Relaxed structures: CdGeAs2

In CdGeAs2, one Cd atom in 8 was replaced by Li, Ga or Bi. All runs used one cell of 32 atoms, in which the atoms and the lattice relaxed.

Li substituting for Cd in CdGeAs2 (I-42d), 1 in 8, relaxed in r2SCAN (our DFT code):
{"group": "I-4", "cell": {"a": 8.424, "c": 22.488}, "sites": [["As", "8g", 0.0111, 0.7634, 0.8136], ["As", "8g", 0.0128, 0.2656, 0.0628], ["As", "8g", 0.0137, 0.7644, 0.3128], ["As", "8g", 0.0206, 0.2537, 0.5574], ["Cd", "2a", 0, 0, 0], ["Cd", "2c", 0, 0.5, 0.25], ["Cd", "2d", 0, 0.5, 0.75], ["Cd", "8g", 0.2403, 0.7518, 0.6216], ["Ge", "4e", 0, 0, 0.2494], ["Ge", "4f", 0, 0.5, 0.502], ["Ge", "8g", 0.2475, 0.2515, 0.6243], ["Li", "2b", 0, 0, 0.5]]}

Li substituting for Cd in CdGeAs2 (I-42d), 1 in 8, relaxed in PBEsol (our DFT code):
{"group": "I-4", "cell": {"a": 8.361, "c": 22.531}, "sites": [["As", "8g", 0.0087, 0.7618, 0.8136], ["As", "8g", 0.0107, 0.264, 0.0629], ["As", "8g", 0.0118, 0.7626, 0.313], ["As", "8g", 0.0204, 0.2514, 0.5571], ["Cd", "2a", 0, 0, 0], ["Cd", "2c", 0, 0.5, 0.25], ["Cd", "2d", 0, 0.5, 0.75], ["Cd", "8g", 0.2391, 0.7519, 0.6213], ["Ge", "4e", 0, 0, 0.2495], ["Ge", "4f", 0, 0.5, 0.502], ["Ge", "8g", 0.2479, 0.2519, 0.6245], ["Li", "2b", 0, 0, 0.5]]}

Li substituting for Cd in CdGeAs2 (I-42d), 1 in 8, relaxed in N12 (VASP):
{"group": "I-4", "cell": {"a": 8.381, "c": 22.465}, "sites": [["As", "8g", 0.0102, 0.7631, 0.8136], ["As", "8g", 0.0126, 0.2652, 0.0627], ["As", "8g", 0.0134, 0.7639, 0.3129], ["As", "8g", 0.0206, 0.2532, 0.5574], ["Cd", "2a", 0, 0, 0], ["Cd", "2c", 0, 0.5, 0.25], ["Cd", "2d", 0, 0.5, 0.75], ["Cd", "8g", 0.2404, 0.7522, 0.6215], ["Ge", "4e", 0, 0, 0.2494], ["Ge", "4f", 0, 0.5, 0.502], ["Ge", "8g", 0.2476, 0.2518, 0.6244], ["Li", "2b", 0, 0, 0.5]]}

Li substituting for Cd in CdGeAs2 (I-42d), 1 in 8, relaxed in HSE06 (our DFT code):
{"group": "I-4", "cell": {"a": 8.455, "c": 22.378}, "sites": [["As", "8g", 0.0119, 0.7636, 0.8135], ["As", "8g", 0.0128, 0.2659, 0.0628], ["As", "8g", 0.0144, 0.7645, 0.3129], ["As", "8g", 0.0198, 0.2539, 0.5576], ["Cd", "2a", 0, 0, 0], ["Cd", "2c", 0, 0.5, 0.25], ["Cd", "2d", 0, 0.5, 0.75], ["Cd", "8g", 0.241, 0.7516, 0.622], ["Ge", "4e", 0, 0, 0.2494], ["Ge", "4f", 0, 0.5, 0.502], ["Ge", "8g", 0.2477, 0.2515, 0.624], ["Li", "2b", 0, 0, 0.5]]}

Ga substituting for Cd in CdGeAs2 (I-42d), 1 in 8, relaxed in r2SCAN (our DFT code):
{"group": "I-4", "cell": {"a": 8.44, "c": 22.619}, "sites": [["As", "8g", 0.0123, 0.7654, 0.3108], ["As", "8g", 0.0136, 0.2521, 0.5593], ["As", "8g", 0.0147, 0.264, 0.0632], ["As", "8g", 0.0155, 0.7598, 0.8148], ["Cd", "2a", 0, 0, 0], ["Cd", "2c", 0, 0.5, 0.25], ["Cd", "2d", 0, 0.5, 0.75], ["Cd", "8g", 0.2474, 0.2482, 0.3756], ["Ga", "2b", 0, 0, 0.5], ["Ge", "4e", 0, 0, 0.247], ["Ge", "4f", 0, 0.5, 0.0013], ["Ge", "8g", 0.2436, 0.7519, 0.3753]]}

Ga substituting for Cd in CdGeAs2 (I-42d), 1 in 8, relaxed in PBEsol (our DFT code):
{"group": "I-4", "cell": {"a": 8.392, "c": 22.617}, "sites": [["As", "8g", 0.0109, 0.764, 0.3108], ["As", "8g", 0.012, 0.2522, 0.5596], ["As", "8g", 0.0129, 0.262, 0.0632], ["As", "8g", 0.0136, 0.7581, 0.8148], ["Cd", "2a", 0, 0, 0], ["Cd", "2c", 0, 0.5, 0.25], ["Cd", "2d", 0, 0.5, 0.75], ["Cd", "8g", 0.247, 0.2481, 0.3755], ["Ga", "2b", 0, 0, 0.5], ["Ge", "4e", 0, 0, 0.2469], ["Ge", "4f", 0, 0.5, 0.0016], ["Ge", "8g", 0.244, 0.7517, 0.3753]]}

Ga substituting for Cd in CdGeAs2 (I-42d), 1 in 8, relaxed in N12 (VASP):
{"group": "I-4", "cell": {"a": 8.394, "c": 22.629}, "sites": [["As", "8g", 0.0119, 0.7648, 0.311], ["As", "8g", 0.0129, 0.2528, 0.5595], ["As", "8g", 0.0143, 0.2631, 0.0632], ["As", "8g", 0.015, 0.7595, 0.8145], ["Cd", "2a", 0, 0, 0], ["Cd", "2c", 0, 0.5, 0.25], ["Cd", "2d", 0, 0.5, 0.75], ["Cd", "8g", 0.2477, 0.2487, 0.3755], ["Ga", "2b", 0, 0, 0.5], ["Ge", "4e", 0, 0, 0.2472], ["Ge", "4f", 0, 0.5, 0.0017], ["Ge", "8g", 0.244, 0.7519, 0.3753]]}

Ga substituting for Cd in CdGeAs2 (I-42d), 1 in 8, relaxed in HSE06 (our DFT code):
{"group": "I-4", "cell": {"a": 8.439, "c": 22.7}, "sites": [["As", "8g", 0.0123, 0.7655, 0.3109], ["As", "8g", 0.0144, 0.2531, 0.5594], ["As", "8g", 0.0149, 0.2641, 0.0632], ["As", "8g", 0.0153, 0.7606, 0.8145], ["Cd", "2a", 0, 0, 0], ["Cd", "2c", 0, 0.5, 0.25], ["Cd", "2d", 0, 0.5, 0.75], ["Cd", "8g", 0.2475, 0.248, 0.3757], ["Ga", "2b", 0, 0, 0.5], ["Ge", "4e", 0, 0, 0.2473], ["Ge", "4f", 0, 0.5, 0.0013], ["Ge", "8g", 0.244, 0.7515, 0.3752]]}

Bi substituting for Cd in CdGeAs2 (I-42d), 1 in 8, relaxed in r2SCAN (our DFT code):
{"group": "I-4", "cell": {"a": 8.571, "c": 22.626}, "sites": [["As", "8g", 0.0125, 0.2799, 0.5677], ["As", "8g", 0.014, 0.7657, 0.8112], ["As", "8g", 0.0145, 0.2633, 0.0621], ["As", "8g", 0.0152, 0.7637, 0.3124], ["Bi", "2b", 0, 0, 0.5], ["Cd", "2a", 0, 0, 0], ["Cd", "2c", 0, 0.5, 0.25], ["Cd", "2d", 0, 0.5, 0.75], ["Cd", "8g", 0.2427, 0.7495, 0.1274], ["Ge", "4e", 0, 0, 0.251], ["Ge", "4f", 0, 0.5, 0.0009], ["Ge", "8g", 0.2458, 0.2485, 0.1264]]}

Bi substituting for Cd in CdGeAs2 (I-42d), 1 in 8, relaxed in PBEsol (our DFT code):
{"group": "I-4", "cell": {"a": 8.513, "c": 22.643}, "sites": [["As", "8g", 0.0104, 0.2794, 0.5681], ["As", "8g", 0.012, 0.7638, 0.8112], ["As", "8g", 0.013, 0.2614, 0.0621], ["As", "8g", 0.0138, 0.7621, 0.3122], ["Bi", "2b", 0, 0, 0.5], ["Cd", "2a", 0, 0, 0], ["Cd", "2c", 0, 0.5, 0.25], ["Cd", "2d", 0, 0.5, 0.75], ["Cd", "8g", 0.2422, 0.7489, 0.1274], ["Ge", "4e", 0, 0, 0.2509], ["Ge", "4f", 0, 0.5, 0.0011], ["Ge", "8g", 0.2457, 0.2483, 0.1265]]}

Bi substituting for Cd in CdGeAs2 (I-42d), 1 in 8, relaxed in N12 (VASP):
{"group": "I-4", "cell": {"a": 8.517, "c": 22.66}, "sites": [["As", "8g", 0.0123, 0.2795, 0.5675], ["As", "8g", 0.0131, 0.7651, 0.8112], ["As", "8g", 0.0141, 0.2624, 0.0622], ["As", "8g", 0.0148, 0.7633, 0.3123], ["Bi", "2b", 0, 0, 0.5], ["Cd", "2a", 0, 0, 0], ["Cd", "2c", 0, 0.5, 0.25], ["Cd", "2d", 0, 0.5, 0.75], ["Cd", "8g", 0.243, 0.7491, 0.1272], ["Ge", "4e", 0, 0, 0.251], ["Ge", "4f", 0, 0.5, 0.0012], ["Ge", "8g", 0.2458, 0.2482, 0.1265]]}
